Computed properties of Ba3Ti2Se6 (I4/mmm)

Ba3Ti2Se6 was derived from Ba3Mn2S6 (I4/mmm) by replacing Mn by Ti, then replacing S by Se.

Method
Structure relaxed by PBEsol in our DFT code. Also run on that structure: the hybrid HSE06 (VASP).

Computing times, on virtual CPUs of a shared AMD EPYC server
Method | k-points | One run
PBEsol (our DFT code) | 7×7×7 | 2 min on 1 CPU
r2SCAN (our DFT code) | 7×7×7 | 85 s on 2 CPUs
MS-B86bl (VASP) | 7×7×7 | not given
HSE06 (VASP) | 4×4×4 | not given
One run is the wall time to compute the 11-atom cell from scratch, at fixed geometry with those k-points, plus any analysis of its bands, orbitals and charges, which differs between methods.

Bulk Ba3Ti2Se6 was computed with parallel spins. At its relaxed geometry under PBEsol, the lower of two antiparallel starts ends within 15 meV per magnetic atom, so the true order is left open. A review of the runs doubts the spin moment per atom from HSE06 (VASP), as the run may have ended in a false, metastable or unconverged electronic or spin state.

Properties
Property | Method and value
Formation energy (eV/atom) | PBEsol gives −1.622
Spin moment per atom (μB) | PBEsol gives 0.05, HSE06 gives 0.15
Volume per atom (Å³) | PBEsol gives 27.93
Bulk modulus (GPa) | PBEsol gives 48

It has no band gap in PBEsol, and the states at the Fermi level are mainly Ti d. With 9×9×9 k-points in place of 7×7×7, PBEsol gives a spin moment per atom of 0.09 μB. The hybrid HISS in our DFT code has no result, as its electronic state failed the program's own checks. The hybrid HSE06 in our DFT code has no result, as its electronic state failed the program's own checks.

Stability
At 0 K, PBEsol finds no imaginary vibration at the zone centre, though r2SCAN in our DFT code finds it unstable, with imaginary vibration at the zone centre (down to 338i cm⁻¹).

Structure
The crystal is tetragonal (I4/mmm). Its primitive cell in POSCAR format:
Ba3Ti2Se6
1.0
0 -4.9375 0
-4.9375 0 0
2.4687 -2.4687 -12.6042
Se Ti Ba
6 2 3
Direct
0.3016 0.6984 0.3968
0.6984 0.3016 0.6032
0.5842 0.9158 0.8316
0.4158 0.0842 0.1684
0.0842 0.4158 0.8316
0.9158 0.5842 0.1684
0.3971 0.6029 0.2057
0.6029 0.3971 0.7943
0 0 0
0.1739 0.8261 0.6521
0.8261 0.1739 0.3479